Crystal record: Eu2RuGe3 (P63/mmc)

The starting structure is that of Lu2CoGa3 (P63/mmc), with Lu replaced by Eu, Co replaced by Ru, and Ga replaced by Ge.

VASP relaxed the atoms and the lattice in PBE+U, with PBE PAW potentials (Ge_d, Ru_pv, Eu), a 520 eV cutoff, Gaussian smearing of 0.1 eV, U = 6 eV on Eu f and 4×4×3 k-points along the computed cell's own vectors. The spins are collinear and spin–orbit coupling is left out, so no moment has an orbital part. An atom's moment is the part within a sphere round it, so the atoms' moments needn't add up to the cell's.

Computing times, on virtual CPUs of a shared server
Method | k-points | Work | Runs | Total CPU time
PBE+U (VASP) | 4×4×3 | 1 cell of 24 atoms, relaxed | 6 | 67 h
A total includes any relaxation, mostly from another method's geometry, and further runs for band edges, spin states, other properties or references, whose cells and meshes can differ.

The atoms moved far, or the cell changed much in shape, as it relaxed. So its bonds may not be those of the starting structure. The PBE+U formation energy is against the pure elements, each relaxed by the same method, and has no fitted corrections. In a test on known compounds, such values lay typically 0.05 eV per atom from measured enthalpies, and over 0.18 in one case of ten. It doesn't show whether the crystal is stable against other compounds.

The crystal is hexagonal (P63/mmc). Its 24-atom cell in POSCAR format:
Eu2RuGe3
1.0
8.6643 0 0
-4.3322 7.5035 0
0 0 8.5834
Ge Ru Eu
12 4 8
Direct
0.3521 0.176 0.5133
0.824 0.6479 0.9867
0.824 0.176 0.9867
0.824 0.176 0.5133
0.824 0.6479 0.5133
0.6479 0.824 0.4867
0.176 0.3521 0.4867
0.176 0.824 0.4867
0.3521 0.176 0.9867
0.176 0.824 0.0133
0.6479 0.824 0.0133
0.176 0.3521 0.0133
0.6667 0.3333 0.6044
0.6667 0.3333 0.8956
0.3333 0.6667 0.3956
0.3333 0.6667 0.1044
0 0 0.75
0 0 0.25
0.0441 0.522 0.75
0.478 0.9559 0.75
0.478 0.522 0.75
0.9559 0.478 0.25
0.522 0.0441 0.25
0.522 0.478 0.25

Spin moments in μB, in the same order of atoms:
PBE+U: −0.01 −0.01 −0.01 −0.01 −0.01 −0.01 −0.01 −0.01 −0.01 −0.01 −0.01 −0.01 −0.05 −0.05 −0.05 −0.05 6.73 6.73 6.72 6.72 6.72 6.72 6.72 6.72

Net spin moment of the 24-atom cell: PBE+U gives 56.80 μB
Formation energy: PBE+U gives −0.414 eV/atom
Volume: PBE+U gives 23.25 Å³ per atom

In PBE+U the state given has parallel spins, and no gap or one of under 0.1 eV. Its spins started with sizes of 7 μB on Eu. The crystal was relaxed from a start with parallel spins. No other order was tried, so the true one is left open. The relaxation kept the symmetry of the atoms and their starting spins. Any distortions of under 0.02 Å were then averaged out.